Relaxed structures: Mg3Y3PtAgAl

In Mg3Y3PtAgAl, a fraction x of the Pt atoms was replaced by Pd. Every composition used one cell of 18 atoms with 2 of these sites, and the atoms and the lattice relaxed.

Mg3Y3PtAgAl (P-6), relaxed in r2SCAN (VASP):
{"group": "P-6", "cell": {"a": 7.887, "c": 3.817}, "sites": [["Ag", "1c", "1/3", "2/3", 0], ["Al", "1b", 0, 0, 0.5], ["Mg", "3k", 0.0822, 0.6736, 0.5], ["Pt", "1f", "2/3", "1/3", 0.5], ["Y", "3j", 0.3594, 0.091, 0]]}

Mg3Y3PtAgAl (P-6), relaxed in BEEF-vdW (VASP):
{"group": "P-6", "cell": {"a": 7.932, "c": 3.826}, "sites": [["Ag", "1e", "2/3", "1/3", 0], ["Al", "1d", "1/3", "2/3", 0.5], ["Mg", "3k", 0.4117, 0.341, 0.5], ["Pt", "1b", 0, 0, 0.5], ["Y", "3j", 0.0643, 0.3093, 0]]}

Mg6Y6PdPtAg2Al2 (P-6), relaxed in PBEsol (VASP):
{"group": "P-6", "cell": {"a": 7.817, "c": 7.587}, "sites": [["Ag", "2i", "2/3", "1/3", 0.2489], ["Al", "1c", "1/3", "2/3", 0], ["Al", "1d", "1/3", "2/3", 0.5], ["Mg", "3j", 0.414, 0.3399, 0], ["Mg", "3k", 0.4159, 0.3415, 0.5], ["Pd", "1b", 0, 0, 0.5], ["Pt", "1a", 0, 0, 0], ["Y", "6l", 0.0635, 0.3076, 0.2482]]}

Mg6Y6PdPtAg2Al2 (P-6), relaxed in BEEF-vdW (VASP):
{"group": "P-6", "cell": {"a": 7.932, "c": 7.675}, "sites": [["Ag", "2i", "2/3", "1/3", 0.249], ["Al", "1c", "1/3", "2/3", 0], ["Al", "1d", "1/3", "2/3", 0.5], ["Mg", "3j", 0.4117, 0.3406, 0], ["Mg", "3k", 0.4134, 0.3423, 0.5], ["Pd", "1b", 0, 0, 0.5], ["Pt", "1a", 0, 0, 0], ["Y", "6l", 0.065, 0.3111, 0.248]]}

Mg3Y3PdAgAl (P-6), relaxed in r2SCAN (VASP):
{"group": "P-6", "cell": {"a": 7.874, "c": 3.849}, "sites": [["Ag", "1c", "1/3", "2/3", 0], ["Al", "1b", 0, 0, 0.5], ["Mg", "3k", 0.0846, 0.6747, 0.5], ["Pd", "1f", "2/3", "1/3", 0.5], ["Y", "3j", 0.3559, 0.0887, 0]]}

Mg3Y3PdAgAl (P-6), relaxed in PBEsol (VASP):
{"group": "P-6", "cell": {"a": 7.811, "c": 3.807}, "sites": [["Ag", "1c", "1/3", "2/3", 0], ["Al", "1b", 0, 0, 0.5], ["Mg", "3k", 0.0824, 0.4081, 0.5], ["Pd", "1f", "2/3", "1/3", 0.5], ["Y", "3j", 0.3575, 0.2692, 0]]}

Mg3Y3PdAgAl (P-6), relaxed in BEEF-vdW (VASP):
{"group": "P-6", "cell": {"a": 7.915, "c": 3.863}, "sites": [["Ag", "1c", "1/3", "2/3", 0], ["Al", "1b", 0, 0, 0.5], ["Mg", "3k", 0.0802, 0.4055, 0.5], ["Pd", "1f", "2/3", "1/3", 0.5], ["Y", "3j", 0.3531, 0.267, 0]]}
